Relaxed structures: U2NiZnSn2

Biaxial strain was applied to U2NiZnSn2 in the (0001) plane. Positive strain is tensile. The atoms and the rest of the lattice relaxed, so that the only stress is the imposed one.

U2NiZnSn2 (P-6m2), spin-polarized, relaxed in PBEsol (our DFT code):
{"group": "P-6m2", "cell": {"a": 4.825, "c": 5.722}, "sites": [["Ni", "1b", 0, 0, 0.5], ["Sn", "1a", 0, 0, 0], ["Sn", "1d", "1/3", "2/3", 0.5], ["U", "2i", "2/3", "1/3", 0.2665], ["Zn", "1c", "1/3", "2/3", 0]]}

U2NiZnSn2 (P-6m2), spin-polarized, relaxed in r2SCAN (VASP) (doubtful):
{"group": "P-6m2", "cell": {"a": 4.904, "c": 5.833}, "sites": [["Ni", "1b", 0, 0, 0.5], ["Sn", "1a", 0, 0, 0], ["Sn", "1d", "1/3", "2/3", 0.5], ["U", "2i", "2/3", "1/3", 0.2566], ["Zn", "1c", "1/3", "2/3", 0]]}

U2NiZnSn2 (P-6m2), +1% biaxial strain in the (0001) plane, spin-polarized, relaxed in PBEsol (our DFT code):
{"group": "P-6m2", "cell": {"a": 4.874, "c": 5.632}, "sites": [["Ni", "1b", 0, 0, 0.5], ["Sn", "1a", 0, 0, 0], ["Sn", "1d", "1/3", "2/3", 0.5], ["U", "2i", "2/3", "1/3", 0.2547], ["Zn", "1c", "1/3", "2/3", 0]]}

U2NiZnSn2 (P-6m2), +1% biaxial strain in the (0001) plane, spin-polarized, relaxed in r2SCAN (VASP):
{"group": "P-6m2", "cell": {"a": 4.953, "c": 5.761}, "sites": [["Ni", "1b", 0, 0, 0.5], ["Sn", "1a", 0, 0, 0], ["Sn", "1d", "1/3", "2/3", 0.5], ["U", "2i", "2/3", "1/3", 0.2529], ["Zn", "1c", "1/3", "2/3", 0]]}

U2NiZnSn2 (P-6m2), +2% biaxial strain in the (0001) plane, spin-polarized, relaxed in PBEsol (our DFT code):
{"group": "P-6m2", "cell": {"a": 4.922, "c": 5.582}, "sites": [["Ni", "1b", 0, 0, 0.5], ["Sn", "1a", 0, 0, 0], ["Sn", "1d", "1/3", "2/3", 0.5], ["U", "2i", "2/3", "1/3", 0.2501], ["Zn", "1c", "1/3", "2/3", 0]]}

U2NiZnSn2 (P-6m2), +2% biaxial strain in the (0001) plane, spin-polarized, relaxed in r2SCAN (VASP):
{"group": "P-6m2", "cell": {"a": 5.002, "c": 5.707}, "sites": [["Ni", "1b", 0, 0, 0.5], ["Sn", "1a", 0, 0, 0], ["Sn", "1d", "1/3", "2/3", 0.5], ["U", "2i", "2/3", "1/3", 0.251], ["Zn", "1c", "1/3", "2/3", 0]]}

U2NiZnSn2 (P-6m2), +3% biaxial strain in the (0001) plane, spin-polarized, relaxed in PBEsol (our DFT code):
{"group": "P-6m2", "cell": {"a": 4.97, "c": 5.542}, "sites": [["Ni", "1b", 0, 0, 0.5], ["Sn", "1a", 0, 0, 0], ["Sn", "1d", "1/3", "2/3", 0.5], ["U", "2i", "2/3", "1/3", 0.2495], ["Zn", "1c", "1/3", "2/3", 0]]}

U2NiZnSn2 (P-6m2), +3% biaxial strain in the (0001) plane, spin-polarized, relaxed in r2SCAN (VASP):
{"group": "P-6m2", "cell": {"a": 5.051, "c": 5.665}, "sites": [["Ni", "1b", 0, 0, 0.5], ["Sn", "1a", 0, 0, 0], ["Sn", "1d", "1/3", "2/3", 0.5], ["U", "2i", "2/3", "1/3", 0.2501], ["Zn", "1c", "1/3", "2/3", 0]]}

U2NiZnSn2 (P-6m2), +3% biaxial strain in the (0001) plane, other dimensions held, spin-polarized, relaxed in PBEsol (our DFT code):
{"group": "P-6m2", "cell": {"a": 4.97, "c": 5.722}, "sites": [["Ni", "1b", 0, 0, 0.5], ["Sn", "1a", 0, 0, 0], ["Sn", "1d", "1/3", "2/3", 0.5], ["U", "2i", "2/3", "1/3", 0.261], ["Zn", "1c", "1/3", "2/3", 0]]}

U2NiZnSn2 (P-6m2), +3% biaxial strain in the (0001) plane, other dimensions held, spin-polarized, relaxed in r2SCAN (VASP):
{"group": "P-6m2", "cell": {"a": 5.051, "c": 5.833}, "sites": [["Ni", "1b", 0, 0, 0.5], ["Sn", "1a", 0, 0, 0], ["Sn", "1d", "1/3", "2/3", 0.5], ["U", "2i", "2/3", "1/3", 0.255], ["Zn", "1c", "1/3", "2/3", 0]]}
